CaMg2Al2 (Cm)

This crystal was modelled from BaMg2Al2 (Cm; itself made from BaAl4 by substitution) by replacing Ba by Ca.

Method
Structure relaxed by PBE in the program VASP. Relaxed separately: the machine-learned potential PET-OMat-S.

Computing times, on virtual CPUs of a shared server
Method | k-points | One run
PBE (VASP) | 8×8×4 | 2.7 min on 4 CPUs
PET-OMat-S | n/a | under 1 s on 1 CPU
One run is the wall time to compute the 10-atom cell from scratch, at fixed geometry with those k-points, plus any analysis of its bands, orbitals and charges, which differs between methods.

The density of states is a broadened average over interpolated bands, and can be 20% or more from the value at the Fermi level itself.

Properties
Property | PBE | PET-OMat-S
Formation energy (eV/atom) | −0.076 | −0.067
Volume per atom (Å³) | 24.48 | 24.48
Bulk modulus (GPa) | n/a | 38
Density of states at E_F (states/eV per atom) | 0.40 | n/a

It has no band gap in PBE. Local-orbital PBE in the program CP2K has no result, as it failed a test of convergence.

Stability
At 0 K, PET-OMat-S finds a vibration that is very soft or unstable.

Structure
data_CaMg2Al2
_symmetry_space_group_name_H-M 'Cm'
_symmetry_Int_Tables_number 8
_cell_length_a 13.148
_cell_length_b 4.237
_cell_length_c 10.087
_cell_angle_alpha 90
_cell_angle_beta 119.39
_cell_angle_gamma 90
loop_
_atom_site_label
_atom_site_fract_x
_atom_site_fract_y
_atom_site_fract_z
Mg1 0.7401 0 0.6164
Mg2 0.6741 0 0.8842
Mg3 0.4229 0 0.6864
Mg4 0.3375 0 0.1377
Al1 0.284 0 0.8248
Al2 0.7189 0 0.1878
Al3 0.2426 0 0.3726
Al4 0.5831 0 0.3052
Ca1 0.0018 0 0.0098
Ca2 0.995 0 0.4753